Relaxed structures: Ir2AuZn3

In Ir2AuZn3, every Au atom was replaced by Cu, Pd or Ag. Each began in the structure of Ir2AuZn3, and the atoms and the lattice relaxed within its symmetry.

Ir2AuZn3 (Cmmm), relaxed in SOGGA (VASP):
{"group": "Cmmm", "cell": {"a": 4.188, "b": 12.609, "c": 3.128}, "sites": [["Au", "2a", 0, 0, 0], ["Ir", "4i", 0, 0.3374, 0], ["Zn", "2c", 0, 0.5, 0.5], ["Zn", "4j", 0, 0.1736, 0.5]]}

Ir2AuZn3 (Cmmm), relaxed in HISS (our DFT code):
{"group": "Cmmm", "cell": {"a": 4.216, "b": 12.689, "c": 3.139}, "sites": [["Au", "2a", 0, 0, 0], ["Ir", "4i", 0, 0.3381, 0], ["Zn", "2c", 0, 0.5, 0.5], ["Zn", "4j", 0, 0.1754, 0.5]]}

Ir2AuZn3 (Cmmm), relaxed in HSE06 (our DFT code):
{"group": "Cmmm", "cell": {"a": 4.231, "b": 12.739, "c": 3.154}, "sites": [["Au", "2a", 0, 0, 0], ["Ir", "4i", 0, 0.3383, 0], ["Zn", "2c", 0, 0.5, 0.5], ["Zn", "4j", 0, 0.1754, 0.5]]}

Ir2AuZn3 (Cmmm), relaxed in LDA (SIESTA):
{"group": "Cmmm", "cell": {"a": 4.182, "b": 12.574, "c": 3.095}, "sites": [["Au", "2a", 0, 0, 0], ["Ir", "4i", 0, 0.3369, 0], ["Zn", "2c", 0, 0.5, 0.5], ["Zn", "4j", 0, 0.1732, 0.5]]}

Ir2CuZn3 (Cmmm), relaxed in PBEsol (our DFT code):
{"group": "Cmmm", "cell": {"a": 4.115, "b": 12.38, "c": 3.085}, "sites": [["Cu", "2a", 0, 0, 0], ["Ir", "4i", 0, 0.3387, 0], ["Zn", "2c", 0, 0.5, 0.5], ["Zn", "4j", 0, 0.1669, 0.5]]}

Ir2CuZn3 (Cmmm), relaxed in HSE06 (our DFT code):
{"group": "Cmmm", "cell": {"a": 4.142, "b": 12.529, "c": 3.11}, "sites": [["Cu", "2a", 0, 0, 0], ["Ir", "4i", 0, 0.3406, 0], ["Zn", "2c", 0, 0.5, 0.5], ["Zn", "4j", 0, 0.1706, 0.5]]}

Ir2CuZn3 (Cmmm), relaxed in LDA (SIESTA):
{"group": "Cmmm", "cell": {"a": 4.094, "b": 12.28, "c": 3.04}, "sites": [["Cu", "2a", 0, 0, 0], ["Ir", "4i", 0, 0.3377, 0], ["Zn", "2c", 0, 0.5, 0.5], ["Zn", "4j", 0, 0.1654, 0.5]]}

Ir2AgZn3 (Cmmm), relaxed in PBEsol (our DFT code):
{"group": "Cmmm", "cell": {"a": 4.237, "b": 12.797, "c": 3.061}, "sites": [["Ag", "2a", 0, 0, 0], ["Ir", "4i", 0, 0.3391, 0], ["Zn", "2c", 0, 0.5, 0.5], ["Zn", "4j", 0, 0.1749, 0.5]]}

Ir2AgZn3 (Cmmm), relaxed in SOGGA (VASP):
{"group": "Cmmm", "cell": {"a": 4.226, "b": 12.754, "c": 3.053}, "sites": [["Ag", "2a", 0, 0, 0], ["Ir", "4i", 0, 0.3387, 0], ["Zn", "2c", 0, 0.5, 0.5], ["Zn", "4j", 0, 0.1743, 0.5]]}

Ir2AgZn3 (Cmmm), relaxed in HISS (our DFT code):
{"group": "Cmmm", "cell": {"a": 4.247, "b": 12.828, "c": 3.085}, "sites": [["Ag", "2a", 0, 0, 0], ["Ir", "4i", 0, 0.3398, 0], ["Zn", "2c", 0, 0.5, 0.5], ["Zn", "4j", 0, 0.177, 0.5]]}

Ir2AgZn3 (Cmmm), relaxed in HSE06 (our DFT code):
{"group": "Cmmm", "cell": {"a": 4.263, "b": 12.883, "c": 3.096}, "sites": [["Ag", "2a", 0, 0, 0], ["Ir", "4i", 0, 0.34, 0], ["Zn", "2c", 0, 0.5, 0.5], ["Zn", "4j", 0, 0.1769, 0.5]]}

Ir2AgZn3 (Cmmm), relaxed in LDA (SIESTA):
{"group": "Cmmm", "cell": {"a": 4.2, "b": 12.66, "c": 3.034}, "sites": [["Ag", "2a", 0, 0, 0], ["Ir", "4i", 0, 0.3381, 0], ["Zn", "2c", 0, 0.5, 0.5], ["Zn", "4j", 0, 0.1733, 0.5]]}

Ir2CuZn3 (Cmmm), held on the lattice of Ir2AuZn3, relaxed in r2SCAN (our DFT code):
{"group": "Cmmm", "cell": {"a": 4.219, "b": 12.723, "c": 3.147}, "sites": [["Cu", "2a", 0, 0, 0], ["Ir", "4i", 0, 0.3412, 0], ["Zn", "2c", 0, 0.5, 0.5], ["Zn", "4j", 0, 0.1709, 0.5]]}

Ir2CuZn3 (Cmmm), held on the lattice of Ir2AuZn3, relaxed in PBEsol (our DFT code):
{"group": "Cmmm", "cell": {"a": 4.2, "b": 12.652, "c": 3.137}, "sites": [["Cu", "2a", 0, 0, 0], ["Ir", "4i", 0, 0.3401, 0], ["Zn", "2c", 0, 0.5, 0.5], ["Zn", "4j", 0, 0.1695, 0.5]]}

Ir2CuZn3 (Cmmm), held on the lattice of Ir2AuZn3, relaxed in HSE06 (our DFT code):
{"group": "Cmmm", "cell": {"a": 4.231, "b": 12.74, "c": 3.154}, "sites": [["Cu", "2a", 0, 0, 0], ["Ir", "4i", 0, 0.3416, 0], ["Zn", "2c", 0, 0.5, 0.5], ["Zn", "4j", 0, 0.1727, 0.5]]}

Ir2CuZn3 (Cmmm), held on the lattice of Ir2AuZn3, relaxed in LDA (SIESTA):
{"group": "Cmmm", "cell": {"a": 4.182, "b": 12.573, "c": 3.095}, "sites": [["Cu", "2a", 0, 0, 0], ["Ir", "4i", 0, 0.3388, 0], ["Zn", "2c", 0, 0.5, 0.5], ["Zn", "4j", 0, 0.1679, 0.5]]}
